Relaxed structures: Pd3Pb

In Pd3Pb, every Pd atom was replaced by Pt or Au. Each began in the structure of Pd3Pb, and the atoms and the lattice relaxed within its symmetry.

Pd3Pb (Pm-3m), relaxed in vdW-DF (SIESTA):
{"group": "Pm-3m", "cell": {"a": 4.22}, "sites": [["Pb", "1a", 0, 0, 0], ["Pd", "3c", 0, 0.5, 0.5]]}

Pt3Pb (Pm-3m), relaxed in PBEsol (Quantum ESPRESSO):
{"group": "Pm-3m", "cell": {"a": 4.061}, "sites": [["Pb", "1a", 0, 0, 0], ["Pt", "3c", 0, 0.5, 0.5]]}

Pt3Pb (Pm-3m), relaxed in LDA (VASP):
{"group": "Pm-3m", "cell": {"a": 4.048}, "sites": [["Pb", "1a", 0, 0, 0], ["Pt", "3c", 0, 0.5, 0.5]]}

Pt3Pb (Pm-3m), relaxed in vdW-DF (SIESTA):
{"group": "Pm-3m", "cell": {"a": 4.227}, "sites": [["Pb", "1a", 0, 0, 0], ["Pt", "3c", 0, 0.5, 0.5]]}

Au3Pb (Pm-3m), unstable to distortion according to a learned potential, relaxed in r2SCAN (VASP):
{"group": "Pm-3m", "cell": {"a": 4.335}, "sites": [["Au", "3c", 0, 0.5, 0.5], ["Pb", "1a", 0, 0, 0]]}

Au3Pb (Pm-3m), unstable to distortion according to a learned potential, relaxed in vdW-DF (SIESTA):
{"group": "Pm-3m", "cell": {"a": 4.476}, "sites": [["Au", "3c", 0, 0.5, 0.5], ["Pb", "1a", 0, 0, 0]]}

Au3Pb (Pm-3m), held on the lattice of Pd3Pb, relaxed in PBEsol (Quantum ESPRESSO):
{"group": "Pm-3m", "cell": {"a": 4.036}, "sites": [["Au", "3c", 0, 0.5, 0.5], ["Pb", "1a", 0, 0, 0]]}

Au3Pb (Pm-3m), held on the lattice of Pd3Pb, relaxed in r2SCAN (VASP):
{"group": "Pm-3m", "cell": {"a": 4.077}, "sites": [["Au", "3c", 0, 0.5, 0.5], ["Pb", "1a", 0, 0, 0]]}

Au3Pb (Pm-3m), held on the lattice of Pd3Pb, relaxed in vdW-DF (SIESTA):
{"group": "Pm-3m", "cell": {"a": 4.22}, "sites": [["Au", "3c", 0, 0.5, 0.5], ["Pb", "1a", 0, 0, 0]]}
